Relaxed structures: CuCrTiS4

Biaxial strain was applied to CuCrTiS4 in the (100) plane. Positive strain is tensile. Indices refer to the conventional cell of the ordered crystal (Imma). On the cubic axes of the simpler crystal in which Ti and Cr aren't told apart, (100) is of the type {110}. The atoms and the rest of the lattice relaxed, so that the only stress is the imposed one.

CuCrTiS4 (Imma), spin-polarized, relaxed in r2SCAN (VASP):
{"group": "Imma", "cell": {"a": 6.976, "b": 7.092, "c": 9.91}, "sites": [["Cr", "4b", 0, 0, 0.5], ["Cu", "4e", 0, 0.25, 0.1246], ["S", "8h", 0, 0.0101, 0.7442], ["S", "8i", 0.2345, 0.25, 0.5054], ["Ti", "4d", 0.25, 0.25, 0.75]]}

CuCrTiS4 (Imma), -0.5% biaxial strain in the (100) plane, spin-polarized, relaxed in r2SCAN (VASP):
{"group": "Imma", "cell": {"a": 7.002, "b": 7.056, "c": 9.861}, "sites": [["Cr", "4b", 0, 0, 0.5], ["Cu", "4e", 0, 0.25, 0.1238], ["S", "8h", 0, 0.0102, 0.7447], ["S", "8i", 0.2342, 0.25, 0.5047], ["Ti", "4d", 0.25, 0.25, 0.75]]}

CuCrTiS4 (Imma), -0.5% biaxial strain in the (100) plane, spin-polarized, relaxed in PBEsol (VASP):
{"group": "Imma", "cell": {"a": 6.871, "b": 7.006, "c": 9.707}, "sites": [["Cr", "4b", 0, 0, 0.5], ["Cu", "4e", 0, 0.25, 0.1254], ["S", "8h", 0, 0.0084, 0.744], ["S", "8i", 0.2327, 0.25, 0.5024], ["Ti", "4d", 0.25, 0.25, 0.75]]}

CuCrTiS4 (Imma), +0.5% biaxial strain in the (100) plane, spin-polarized, relaxed in r2SCAN (VASP):
{"group": "Imma", "cell": {"a": 6.948, "b": 7.127, "c": 9.96}, "sites": [["Cr", "4b", 0, 0, 0.5], ["Cu", "4e", 0, 0.25, 0.8745], ["S", "8h", 0, 0.0099, 0.2564], ["S", "8i", 0.235, 0.25, 0.494], ["Ti", "4c", 0.25, 0.25, 0.25]]}

CuCrTiS4 (Imma), +0.5% biaxial strain in the (100) plane, spin-polarized, relaxed in PBEsol (VASP):
{"group": "Imma", "cell": {"a": 6.806, "b": 7.076, "c": 9.805}, "sites": [["Cr", "4b", 0, 0, 0.5], ["Cu", "4e", 0, 0.25, 0.128], ["S", "8h", 0, 0.0078, 0.7426], ["S", "8i", 0.2338, 0.25, 0.5037], ["Ti", "4d", 0.25, 0.25, 0.75]]}

CuCrTiS4 (Imma), +1% biaxial strain in the (100) plane, spin-polarized, relaxed in r2SCAN (VASP) (doubtful: two programs disagree under PBEsol):
{"group": "Imma", "cell": {"a": 6.921, "b": 7.163, "c": 10.01}, "sites": [["Cr", "4b", 0, 0, 0.5], ["Cu", "4e", 0, 0.25, 0.8736], ["S", "8h", 0, 0.0098, 0.2569], ["S", "8i", 0.2353, 0.25, 0.4934], ["Ti", "4c", 0.25, 0.25, 0.25]]}

CuCrTiS4 (Imma), +1% biaxial strain in the (100) plane, spin-polarized, relaxed in PBEsol (VASP) (doubtful: two programs disagree under PBEsol):
{"group": "Imma", "cell": {"a": 6.775, "b": 7.111, "c": 9.853}, "sites": [["Cr", "4b", 0, 0, 0.5], ["Cu", "4e", 0, 0.25, 0.8708], ["S", "8h", 0, 0.0076, 0.258], ["S", "8i", 0.2343, 0.25, 0.4957], ["Ti", "4c", 0.25, 0.25, 0.25]]}

CuCrTiS4 (Imma), +1% biaxial strain in the (100) plane, other dimensions held, spin-polarized, relaxed in r2SCAN (VASP):
{"group": "Imma", "cell": {"a": 6.975, "b": 7.163, "c": 10.01}, "sites": [["Cr", "4b", 0, 0, 0.5], ["Cu", "4e", 0, 0.25, 0.8745], ["S", "8h", 0, 0.0105, 0.2565], ["S", "8i", 0.2347, 0.25, 0.4936], ["Ti", "4c", 0.25, 0.25, 0.25]]}

CuCrTiS4 (Imma), +1% biaxial strain in the (100) plane, other dimensions held, spin-polarized, relaxed in PBEsol (VASP):
{"group": "Imma", "cell": {"a": 6.838, "b": 7.111, "c": 9.853}, "sites": [["Cr", "4b", 0, 0, 0.5], ["Cu", "4e", 0, 0.25, 0.1279], ["S", "8h", 0, 0.0084, 0.7426], ["S", "8i", 0.2335, 0.25, 0.5041], ["Ti", "4d", 0.25, 0.25, 0.75]]}
